Relaxed structures: NbRh

In NbRh, one Rh atom in 12 (site 1 of 2) was replaced by Fe, Cd or In. All runs used one cell of 24 atoms, in which the atoms and the lattice relaxed.

NbRh (Pmma), relaxed in r2SCAN+rVV10:
{"group": "Pmma", "cell": {"a": 13.638, "b": 2.833, "c": 4.818}, "sites": [["Nb", "2e", 0.25, 0, 0.046], ["Nb", "4i", 0.0848, 0, 0.6709], ["Rh", "2f", 0.25, 0.5, 0.5338], ["Rh", "4j", 0.0826, 0.5, 0.1729]]}

Fe substituting for Rh (site 1 of 2) in NbRh (Pmma), 1 in 12, relaxed in r2SCAN:
{"group": "Amm2", "cell": {"a": 13.619, "b": 5.689, "c": 9.621}, "sites": [["Fe", "2a", 0, 0, 0.0252], ["Nb", "4d", 0, 0.2488, 0.7808], ["Nb", "4e", 0.5, 0.2495, 0.7251], ["Nb", "8f", 0.1612, 0.2472, 0.0834], ["Nb", "8f", 0.335, 0.2497, 0.9136], ["Rh", "2a", 0, 0, 0.5183], ["Rh", "2b", 0.5, 0, 0.4821], ["Rh", "2b", 0.5, 0, 0.9816], ["Rh", "4c", 0.166, 0, 0.8361], ["Rh", "4c", 0.1678, 0, 0.3362], ["Rh", "4c", 0.3301, 0, 0.6617], ["Rh", "4c", 0.3311, 0, 0.1623]]}

Fe substituting for Rh (site 1 of 2) in NbRh (Pmma), 1 in 12, relaxed in PBEsol:
{"group": "Amm2", "cell": {"a": 13.532, "b": 5.648, "c": 9.562}, "sites": [["Fe", "2a", 0, 0, 0.0229], ["Nb", "4d", 0, 0.2487, 0.7781], ["Nb", "4e", 0.5, 0.2496, 0.7272], ["Nb", "8f", 0.1613, 0.2474, 0.0834], ["Nb", "8f", 0.3348, 0.2498, 0.914], ["Rh", "2a", 0, 0, 0.517], ["Rh", "2b", 0.5, 0, 0.4832], ["Rh", "2b", 0.5, 0, 0.9828], ["Rh", "4c", 0.1662, 0, 0.8362], ["Rh", "4c", 0.1677, 0, 0.336], ["Rh", "4c", 0.3304, 0, 0.6622], ["Rh", "4c", 0.3313, 0, 0.1625]]}

Fe substituting for Rh (site 1 of 2) in NbRh (Pmma), 1 in 12, relaxed in r2SCAN+rVV10:
{"group": "Amm2", "cell": {"a": 13.58, "b": 5.673, "c": 9.593}, "sites": [["Fe", "2a", 0, 0, 0.025], ["Nb", "4d", 0, 0.2488, 0.7804], ["Nb", "4e", 0.5, 0.2495, 0.7256], ["Nb", "8f", 0.1612, 0.2472, 0.0834], ["Nb", "8f", 0.335, 0.2497, 0.9137], ["Rh", "2a", 0, 0, 0.5182], ["Rh", "2b", 0.5, 0, 0.4824], ["Rh", "2b", 0.5, 0, 0.982], ["Rh", "4c", 0.166, 0, 0.836], ["Rh", "4c", 0.1678, 0, 0.3361], ["Rh", "4c", 0.3302, 0, 0.6618], ["Rh", "4c", 0.3311, 0, 0.1623]]}

Fe substituting for Rh (site 1 of 2) in NbRh (Pmma), 1 in 12, relaxed in HSE06:
{"group": "Amm2", "cell": {"a": 13.541, "b": 5.667, "c": 9.589}, "sites": [["Fe", "2a", 0, 0, 0.0315], ["Nb", "4d", 0, 0.2486, 0.7827], ["Nb", "4e", 0.5, 0.2492, 0.7254], ["Nb", "8f", 0.1623, 0.2488, 0.0809], ["Nb", "8f", 0.3362, 0.2497, 0.9136], ["Rh", "2a", 0, 0, 0.5187], ["Rh", "2b", 0.5, 0, 0.4833], ["Rh", "2b", 0.5, 0, 0.9833], ["Rh", "4c", 0.1653, 0, 0.8357], ["Rh", "4c", 0.1671, 0, 0.3347], ["Rh", "4c", 0.3297, 0, 0.6617], ["Rh", "4c", 0.3306, 0, 0.1624]]}

Cd substituting for Rh (site 1 of 2) in NbRh (Pmma), 1 in 12, relaxed in r2SCAN:
{"group": "Amm2", "cell": {"a": 13.742, "b": 5.689, "c": 9.725}, "sites": [["Cd", "2a", 0, 0, 0.0057], ["Nb", "4d", 0, 0.2492, 0.7592], ["Nb", "4e", 0.5, 0.2497, 0.2311], ["Nb", "8f", 0.1736, 0.2448, 0.5867], ["Nb", "8f", 0.3343, 0.2496, 0.4164], ["Rh", "2a", 0, 0, 0.5133], ["Rh", "2b", 0.5, 0, 0.4857], ["Rh", "2b", 0.5, 0, 0.987], ["Rh", "4c", 0.1653, 0, 0.3348], ["Rh", "4c", 0.1678, 0, 0.837], ["Rh", "4c", 0.3351, 0, 0.1676], ["Rh", "4c", 0.3359, 0, 0.6681]]}

Cd substituting for Rh (site 1 of 2) in NbRh (Pmma), 1 in 12, relaxed in PBEsol:
{"group": "Amm2", "cell": {"a": 13.657, "b": 5.647, "c": 9.663}, "sites": [["Cd", "2a", 0, 0, 0.0051], ["Nb", "4d", 0, 0.2494, 0.7583], ["Nb", "4e", 0.5, 0.2496, 0.2334], ["Nb", "8f", 0.1734, 0.2451, 0.5867], ["Nb", "8f", 0.3343, 0.2497, 0.4161], ["Rh", "2a", 0, 0, 0.5125], ["Rh", "2b", 0.5, 0, 0.487], ["Rh", "2b", 0.5, 0, 0.988], ["Rh", "4c", 0.1652, 0, 0.335], ["Rh", "4c", 0.1677, 0, 0.8367], ["Rh", "4c", 0.335, 0, 0.1672], ["Rh", "4c", 0.3357, 0, 0.6676]]}

Cd substituting for Rh (site 1 of 2) in NbRh (Pmma), 1 in 12, relaxed in r2SCAN+rVV10:
{"group": "Amm2", "cell": {"a": 13.705, "b": 5.671, "c": 9.696}, "sites": [["Cd", "2a", 0, 0, 0.0057], ["Nb", "4d", 0, 0.2493, 0.7592], ["Nb", "4e", 0.5, 0.2496, 0.2313], ["Nb", "8f", 0.1734, 0.2449, 0.5867], ["Nb", "8f", 0.3343, 0.2496, 0.4164], ["Rh", "2a", 0, 0, 0.5131], ["Rh", "2b", 0.5, 0, 0.4859], ["Rh", "2b", 0.5, 0, 0.987], ["Rh", "4c", 0.1653, 0, 0.3348], ["Rh", "4c", 0.1677, 0, 0.8371], ["Rh", "4c", 0.3351, 0, 0.1676], ["Rh", "4c", 0.3358, 0, 0.668]]}

Cd substituting for Rh (site 1 of 2) in NbRh (Pmma), 1 in 12, relaxed in HSE06:
{"group": "Amm2", "cell": {"a": 13.653, "b": 5.667, "c": 9.695}, "sites": [["Cd", "2a", 0, 0, 0.0048], ["Nb", "4d", 0, 0.2489, 0.7587], ["Nb", "4e", 0.5, 0.2499, 0.2291], ["Nb", "8f", 0.1739, 0.2442, 0.5862], ["Nb", "8f", 0.3344, 0.2496, 0.4175], ["Rh", "2a", 0, 0, 0.5131], ["Rh", "2b", 0.5, 0, 0.4857], ["Rh", "2b", 0.5, 0, 0.988], ["Rh", "4c", 0.1653, 0, 0.3341], ["Rh", "4c", 0.1682, 0, 0.8369], ["Rh", "4c", 0.3352, 0, 0.1687], ["Rh", "4c", 0.3362, 0, 0.6691]]}

In substituting for Rh (site 1 of 2) in NbRh (Pmma), 1 in 12, relaxed in r2SCAN:
{"group": "Amm2", "cell": {"a": 13.764, "b": 5.685, "c": 9.744}, "sites": [["In", "2a", 0, 0, 0.0024], ["Nb", "4d", 0, 0.2495, 0.2554], ["Nb", "4e", 0.5, 0.2497, 0.232], ["Nb", "8f", 0.1747, 0.2444, 0.5875], ["Nb", "8f", 0.3345, 0.2499, 0.4172], ["Rh", "2a", 0, 0, 0.5089], ["Rh", "2b", 0.5, 0, 0.4868], ["Rh", "2b", 0.5, 0, 0.9875], ["Rh", "4c", 0.166, 0, 0.3355], ["Rh", "4c", 0.1678, 0, 0.8373], ["Rh", "4c", 0.3358, 0, 0.1684], ["Rh", "4c", 0.336, 0, 0.6691]]}

In substituting for Rh (site 1 of 2) in NbRh (Pmma), 1 in 12, relaxed in PBEsol:
{"group": "Amm2", "cell": {"a": 13.678, "b": 5.644, "c": 9.681}, "sites": [["In", "2a", 0, 0, 0.0021], ["Nb", "4d", 0, 0.2495, 0.2549], ["Nb", "4e", 0.5, 0.2496, 0.2345], ["Nb", "8f", 0.1747, 0.2445, 0.5874], ["Nb", "8f", 0.3345, 0.2499, 0.4167], ["Rh", "2a", 0, 0, 0.5083], ["Rh", "2b", 0.5, 0, 0.4882], ["Rh", "2b", 0.5, 0, 0.9885], ["Rh", "4c", 0.1657, 0, 0.3356], ["Rh", "4c", 0.1677, 0, 0.8368], ["Rh", "4c", 0.3357, 0, 0.1679], ["Rh", "4c", 0.3359, 0, 0.6685]]}

In substituting for Rh (site 1 of 2) in NbRh (Pmma), 1 in 12, relaxed in r2SCAN+rVV10:
{"group": "Amm2", "cell": {"a": 13.726, "b": 5.668, "c": 9.714}, "sites": [["In", "2a", 0, 0, 0.0025], ["Nb", "4d", 0, 0.2495, 0.2555], ["Nb", "4e", 0.5, 0.2497, 0.2323], ["Nb", "8f", 0.1745, 0.2445, 0.5874], ["Nb", "8f", 0.3345, 0.2499, 0.4172], ["Rh", "2a", 0, 0, 0.5087], ["Rh", "2b", 0.5, 0, 0.4869], ["Rh", "2b", 0.5, 0, 0.9876], ["Rh", "4c", 0.166, 0, 0.3354], ["Rh", "4c", 0.1677, 0, 0.8373], ["Rh", "4c", 0.3358, 0, 0.1683], ["Rh", "4c", 0.336, 0, 0.669]]}

In substituting for Rh (site 1 of 2) in NbRh (Pmma), 1 in 12, relaxed in HSE06:
{"group": "Amm2", "cell": {"a": 13.672, "b": 5.663, "c": 9.712}, "sites": [["In", "2a", 0, 0, 0.001], ["Nb", "4d", 0, 0.2495, 0.2543], ["Nb", "4e", 0.5, 0.25, 0.7299], ["Nb", "8f", 0.1749, 0.244, 0.5871], ["Nb", "8f", 0.3344, 0.25, 0.9186], ["Rh", "2a", 0, 0, 0.508], ["Rh", "2b", 0.5, 0, 0.4868], ["Rh", "2b", 0.5, 0, 0.9887], ["Rh", "4c", 0.1662, 0, 0.3348], ["Rh", "4c", 0.1681, 0, 0.8373], ["Rh", "4c", 0.336, 0, 0.1698], ["Rh", "4c", 0.3363, 0, 0.6703]]}
